Crystal record: Zr4TiV3As4 (C2/m)

This crystal was modelled from ZrTiAs (I4/mmm) by replacing 75% of the Ti by V in an ordered pattern.

The DFT code relaxed the cell in r2SCAN, with the DFT code's soft PAW datasets, plane waves to 500 eV, Gaussian smearing of 0.1 eV. A copy was also relaxed with PBEsol and the machine-learned potential PET-MAD-S 1.6.

Computing times, on virtual CPUs of a shared AMD EPYC server
Method | k-points | One run
r2SCAN | 6×6×6 | 2 min on 1 CPU
PBEsol | 6×6×6 | 67 s on 1 CPU
PET-MAD-S 1.6 | n/a | under 1 s on 1 CPU
PBEsol+DMFT (w2dynamics) | 6×8×8 | not given
One run is the wall time to compute the 12-atom cell from scratch, at fixed geometry with those k-points, plus any analysis of its bands, orbitals and charges, which differs between methods. DMFT's k-points and times are for primitive cells, which can have fewer atoms, and one run covers its bands and all the iterations of its loop.

The density of states is a broadened average over interpolated bands, and can be 20% or more from the value at the Fermi level itself.

Property | r2SCAN | PBEsol | PET-MAD-S 1.6
Formation energy (eV/atom) | −1.020 | −0.965 | −1.013
Volume per atom (Å³) | 16.87 | 16.42 | 16.99
Bulk modulus (GPa) | n/a | 164 | 127
Density of states within 0.4 eV of E_F (states/eV per atom) | 0.50 | 0.56 | n/a
Shear modulus (GPa) | n/a | 81 | 66
Debye temperature from elasticity (K) | n/a | 437 | 394

It has no band gap in r2SCAN, and the states at the Fermi level are mainly V d and Zr d. Dynamical mean-field theory (PBEsol+DMFT in w2dynamics; U = 3.7 eV and J = 0.57 eV on Ti d; U = 4.9 eV and J = 0.64 eV on V d; a static U of 2 eV on As p) describes the paramagnet at 600 K. Such results depend on U and J, and some true Mott insulators stay metals. The paramagnet is a Fermi liquid. It has a mass enhancement of 1.2 and no large unscreened d moment.

At 0 K, r2SCAN finds no imaginary vibration at the zone centre. Its r2SCAN energy of mixing from ZrTiAs and ZrVAs in the I4/mmm structure is −7 meV/atom.

{"space_group": "C2/m (No. 12)", "abc_angstrom": [5.301, 14.41, 5.3], "angles": [90, 90.35, 90], "sites": [["V", "2b", 0, 0.5, 0], ["V", "2c", 0, 0, 0.5], ["Ti", "2d", 0, 0.5, 0.5], ["V", "2a", 0, 0, 0], ["As", "8j", 0.2514, 0.373, 0.249], ["Zr", "8j", 0.2495, 0.1756, 0.249]]}